Relaxed structures: ScGaN2

A uniaxial stress strained ScGaN2 along [0001]. Positive strain is tensile. Indices refer to the conventional cell of the ordered crystal (R-3m). On the cubic axes of the simpler crystal in which Sc and Ga aren't told apart, [0001] is of the type <111>. The atoms and the rest of the lattice relaxed, so that the only stress is the imposed one.

ScGaN2 (R-3m), relaxed in r2SCAN (VASP):
{"group": "R-3m", "cell": {"a": 3.119, "c": 14.87}, "sites": [["Ga", "3a", 0, 0, 0], ["N", "6c", 0, 0, 0.2536], ["Sc", "3b", 0, 0, 0.5]]}

ScGaN2 (R-3m), relaxed in TM (VASP):
{"group": "R-3m", "cell": {"a": 3.123, "c": 14.844}, "sites": [["Ga", "3a", 0, 0, 0], ["N", "6c", 0, 0, 0.2535], ["Sc", "3b", 0, 0, 0.5]]}

ScGaN2 (R-3m), relaxed in WC (SIESTA):
{"group": "R-3m", "cell": {"a": 3.121, "c": 14.827}, "sites": [["Ga", "3a", 0, 0, 0], ["N", "6c", 0, 0, 0.2525], ["Sc", "3b", 0, 0, 0.5]]}

ScGaN2 (R-3m), -2% uniaxial strain along [0001], relaxed in r2SCAN (VASP):
{"group": "R-3m", "cell": {"a": 3.13, "c": 14.573}, "sites": [["Ga", "3a", 0, 0, 0], ["N", "6c", 0, 0, 0.2536], ["Sc", "3b", 0, 0, 0.5]]}

ScGaN2 (R-3m), -2% uniaxial strain along [0001], relaxed in PBEsol (VASP):
{"group": "R-3m", "cell": {"a": 3.121, "c": 14.477}, "sites": [["Ga", "3a", 0, 0, 0], ["N", "6c", 0, 0, 0.2531], ["Sc", "3b", 0, 0, 0.5]]}

ScGaN2 (R-3m), -2% uniaxial strain along [0001], relaxed in TM (VASP):
{"group": "R-3m", "cell": {"a": 3.138, "c": 14.547}, "sites": [["Ga", "3a", 0, 0, 0], ["N", "6c", 0, 0, 0.2535], ["Sc", "3b", 0, 0, 0.5]]}

ScGaN2 (R-3m), -2% uniaxial strain along [0001], relaxed in r2SCAN+rVV10 (VASP):
{"group": "R-3m", "cell": {"a": 3.124, "c": 14.54}, "sites": [["Ga", "3a", 0, 0, 0], ["N", "6c", 0, 0, 0.2536], ["Sc", "3b", 0, 0, 0.5]]}

ScGaN2 (R-3m), -2% uniaxial strain along [0001], relaxed in WC (SIESTA):
{"group": "R-3m", "cell": {"a": 3.132, "c": 14.531}, "sites": [["Ga", "3a", 0, 0, 0], ["N", "6c", 0, 0, 0.2525], ["Sc", "3b", 0, 0, 0.5]]}

ScGaN2 (R-3m), -1% uniaxial strain along [0001], relaxed in r2SCAN (VASP):
{"group": "R-3m", "cell": {"a": 3.124, "c": 14.722}, "sites": [["Ga", "3a", 0, 0, 0], ["N", "6c", 0, 0, 0.2536], ["Sc", "3b", 0, 0, 0.5]]}

ScGaN2 (R-3m), -1% uniaxial strain along [0001], relaxed in PBEsol (VASP):
{"group": "R-3m", "cell": {"a": 3.115, "c": 14.625}, "sites": [["Ga", "3a", 0, 0, 0], ["N", "6c", 0, 0, 0.2532], ["Sc", "3b", 0, 0, 0.5]]}

ScGaN2 (R-3m), -1% uniaxial strain along [0001], relaxed in TM (VASP):
{"group": "R-3m", "cell": {"a": 3.131, "c": 14.696}, "sites": [["Ga", "3a", 0, 0, 0], ["N", "6c", 0, 0, 0.2535], ["Sc", "3b", 0, 0, 0.5]]}

ScGaN2 (R-3m), -1% uniaxial strain along [0001], relaxed in r2SCAN+rVV10 (VASP):
{"group": "R-3m", "cell": {"a": 3.118, "c": 14.688}, "sites": [["Ga", "3a", 0, 0, 0], ["N", "6c", 0, 0, 0.2536], ["Sc", "3b", 0, 0, 0.5]]}

ScGaN2 (R-3m), -1% uniaxial strain along [0001], relaxed in WC (SIESTA):
{"group": "R-3m", "cell": {"a": 3.126, "c": 14.679}, "sites": [["Ga", "3a", 0, 0, 0], ["N", "6c", 0, 0, 0.2525], ["Sc", "3b", 0, 0, 0.5]]}

ScGaN2 (R-3m), +1% uniaxial strain along [0001], relaxed in r2SCAN (VASP):
{"group": "R-3m", "cell": {"a": 3.113, "c": 15.019}, "sites": [["Ga", "3a", 0, 0, 0], ["N", "6c", 0, 0, 0.2537], ["Sc", "3b", 0, 0, 0.5]]}

ScGaN2 (R-3m), +1% uniaxial strain along [0001], relaxed in PBEsol (VASP):
{"group": "R-3m", "cell": {"a": 3.103, "c": 14.921}, "sites": [["Ga", "3a", 0, 0, 0], ["N", "6c", 0, 0, 0.2532], ["Sc", "3b", 0, 0, 0.5]]}

ScGaN2 (R-3m), +1% uniaxial strain along [0001], relaxed in TM (VASP):
{"group": "R-3m", "cell": {"a": 3.117, "c": 14.993}, "sites": [["Ga", "3a", 0, 0, 0], ["N", "6c", 0, 0, 0.2535], ["Sc", "3b", 0, 0, 0.5]]}

ScGaN2 (R-3m), +1% uniaxial strain along [0001], relaxed in r2SCAN+rVV10 (VASP):
{"group": "R-3m", "cell": {"a": 3.107, "c": 14.985}, "sites": [["Ga", "3a", 0, 0, 0], ["N", "6c", 0, 0, 0.2537], ["Sc", "3b", 0, 0, 0.5]]}

ScGaN2 (R-3m), +1% uniaxial strain along [0001], relaxed in WC (SIESTA):
{"group": "R-3m", "cell": {"a": 3.115, "c": 14.976}, "sites": [["Ga", "3a", 0, 0, 0], ["N", "6c", 0, 0, 0.2525], ["Sc", "3b", 0, 0, 0.5]]}

ScGaN2 (R-3m), +2% uniaxial strain along [0001], relaxed in r2SCAN (VASP):
{"group": "R-3m", "cell": {"a": 3.108, "c": 15.168}, "sites": [["Ga", "3a", 0, 0, 0], ["N", "6c", 0, 0, 0.2537], ["Sc", "3b", 0, 0, 0.5]]}

ScGaN2 (R-3m), +2% uniaxial strain along [0001], relaxed in PBEsol (VASP):
{"group": "R-3m", "cell": {"a": 3.098, "c": 15.068}, "sites": [["Ga", "3a", 0, 0, 0], ["N", "6c", 0, 0, 0.2532], ["Sc", "3b", 0, 0, 0.5]]}

ScGaN2 (R-3m), +2% uniaxial strain along [0001], relaxed in TM (VASP):
{"group": "R-3m", "cell": {"a": 3.113, "c": 15.141}, "sites": [["Ga", "3a", 0, 0, 0], ["N", "6c", 0, 0, 0.2536], ["Sc", "3b", 0, 0, 0.5]]}

ScGaN2 (R-3m), +2% uniaxial strain along [0001], relaxed in r2SCAN+rVV10 (VASP):
{"group": "R-3m", "cell": {"a": 3.102, "c": 15.133}, "sites": [["Ga", "3a", 0, 0, 0], ["N", "6c", 0, 0, 0.2537], ["Sc", "3b", 0, 0, 0.5]]}

ScGaN2 (R-3m), +2% uniaxial strain along [0001], relaxed in WC (SIESTA):
{"group": "R-3m", "cell": {"a": 3.11, "c": 15.124}, "sites": [["Ga", "3a", 0, 0, 0], ["N", "6c", 0, 0, 0.2526], ["Sc", "3b", 0, 0, 0.5]]}

ScGaN2 (R-3m), +2% uniaxial strain along [0001], other dimensions held, relaxed in r2SCAN (VASP):
{"group": "R-3m", "cell": {"a": 3.119, "c": 15.168}, "sites": [["Ga", "3a", 0, 0, 0], ["N", "6c", 0, 0, 0.2536], ["Sc", "3b", 0, 0, 0.5]]}

ScGaN2 (R-3m), +2% uniaxial strain along [0001], other dimensions held, relaxed in PBEsol (VASP):
{"group": "R-3m", "cell": {"a": 3.109, "c": 15.068}, "sites": [["Ga", "3a", 0, 0, 0], ["N", "6c", 0, 0, 0.2532], ["Sc", "3b", 0, 0, 0.5]]}

ScGaN2 (R-3m), +2% uniaxial strain along [0001], other dimensions held, relaxed in TM (VASP):
{"group": "R-3m", "cell": {"a": 3.123, "c": 15.141}, "sites": [["Ga", "3a", 0, 0, 0], ["N", "6c", 0, 0, 0.2535], ["Sc", "3b", 0, 0, 0.5]]}

ScGaN2 (R-3m), +2% uniaxial strain along [0001], other dimensions held, relaxed in r2SCAN+rVV10 (VASP):
{"group": "R-3m", "cell": {"a": 3.112, "c": 15.133}, "sites": [["Ga", "3a", 0, 0, 0], ["N", "6c", 0, 0, 0.2537], ["Sc", "3b", 0, 0, 0.5]]}

ScGaN2 (R-3m), +2% uniaxial strain along [0001], other dimensions held, relaxed in WC (SIESTA):
{"group": "R-3m", "cell": {"a": 3.121, "c": 15.124}, "sites": [["Ga", "3a", 0, 0, 0], ["N", "6c", 0, 0, 0.2525], ["Sc", "3b", 0, 0, 0.5]]}
